Relaxed structures: Mg2CdSnO4

In Mg2CdSnO4, one Mg atom in 8 (site 1 of 2) was replaced by Cu, Ga or Ag. All runs used one cell of 32 atoms, in which the atoms and the lattice relaxed.

Cu substituting for Mg (site 1 of 2) in Mg2CdSnO4 (Pm), 1 in 8, spin-polarized, relaxed in rev-vdW-DF2 (VASP):
32
Lattice="7.0154 3.9791 0.5312 7.0154 -3.9791 0.5312 -3.8789 0 -7.7491" pbc="T T T"
Cd -1.479 0 -6.113
O 1.106 -1.972 -5.703
Cd 2.315 0 -5.696
O 1.106 1.972 -5.703
O 4.328 -1.858 -5.405
O 4.328 1.858 -5.405
Cd 5.638 0 -5.288
Cd 9.171 0 -5.186
O -0.607 0 -4.124
O 2.858 0 -3.408
Sn 3.996 -2.022 -3.275
Sn 3.996 2.022 -3.275
O 6.468 0 -3.164
Sn 7.495 -2.1 -3.105
Sn 7.495 2.1 -3.105
O 9.907 0 -2.914
Mg 2.533 0 -1.356
Mg 5.987 0 -1.135
O 6.056 -2.083 -0.846
Mg 9.475 0 -0.779
O 6.056 2.083 -0.846
O 9.569 -1.987 -0.629
O 9.569 1.987 -0.629
Cu 13.027 0 -0.498
O 4.18 0 -0.089
O 0.845 0 -0.033
Mg 4.265 -2.021 0.1
O 7.577 0 0.124
Mg 4.265 2.021 0.1
Mg 7.76 -1.986 0.323
Mg 7.76 1.986 0.323
O 10.899 0 0.748

Ga substituting for Mg (site 1 of 2) in Mg2CdSnO4 (Pm), 1 in 8, relaxed in rev-vdW-DF2 (VASP):
32
Lattice="7.0637 3.9955 0.5175 7.0637 -3.9955 0.5175 -3.8914 0 -7.7329" pbc="T T T"
Cd -1.236 0 -5.921
O 0.919 -2.016 -5.725
Cd 2.164 0 -5.689
O 0.919 2.016 -5.725
O 4.566 -2.047 -5.434
Cd 5.718 0 -5.355
O 4.566 2.047 -5.434
Cd 9.253 0 -5.147
O -0.615 0 -3.534
O 2.926 0 -3.485
Sn 4.052 -2.011 -3.315
Sn 4.052 2.011 -3.315
O 6.469 0 -3.128
Sn 7.621 -1.961 -3.036
Sn 7.621 1.961 -3.036
O 9.963 0 -2.94
Mg 2.506 0 -1.394
Mg 6.024 0 -1.095
O 6.102 -2.038 -0.857
Mg 9.557 0 -0.861
O 6.102 2.038 -0.857
O 9.583 -1.996 -0.581
Ga 13.113 0 -0.563
O 9.583 1.996 -0.581
O 0.545 0 -0.36
O 4.179 0 -0.124
Mg 4.252 -2 0.028
Mg 4.252 2 0.028
O 7.628 0 0.231
O 11.323 0 0.262
Mg 7.818 -1.99 0.355
Mg 7.818 1.99 0.355

Ag substituting for Mg (site 1 of 2) in Mg2CdSnO4 (Pm), 1 in 8, spin-polarized, relaxed in rev-vdW-DF2 (VASP):
32
Lattice="7.1171 3.9913 0.462 7.1171 -3.9913 0.462 -3.8663 0 -7.6602" pbc="T T T"
O 7.135 0 -6.928
Cd -1.45 0 -6.04
Cd 2.307 0 -5.665
O 1.277 -2.037 -5.633
O 1.277 2.037 -5.633
Cd 9.425 0 -5.412
O 4.445 -1.927 -5.332
Cd 5.649 0 -5.309
O 4.445 1.927 -5.332
O -0.225 0 -4.28
O 3.099 0 -3.359
Sn 4.017 -2.069 -3.245
Sn 7.693 -1.997 -3.168
O 6.518 0 -3.199
Sn 7.693 1.997 -3.168
Sn 4.017 2.069 -3.245
O 9.995 0 -2.973
Mg 2.61 0 -1.326
Ag 12.759 0 -1.327
Mg 6.08 0 -1.117
O 6.125 -2.008 -0.79
Mg 9.614 0 -0.801
O 6.125 2.008 -0.79
O 9.751 -1.993 -0.733
O 9.751 1.993 -0.733
O 0.928 0 -0.069
O 4.225 0 -0.028
Mg 4.353 -2.038 0.121
O 7.758 0 0.133
Mg 4.353 2.038 0.121
Mg 7.867 -2.014 0.231
Mg 7.867 2.014 0.231
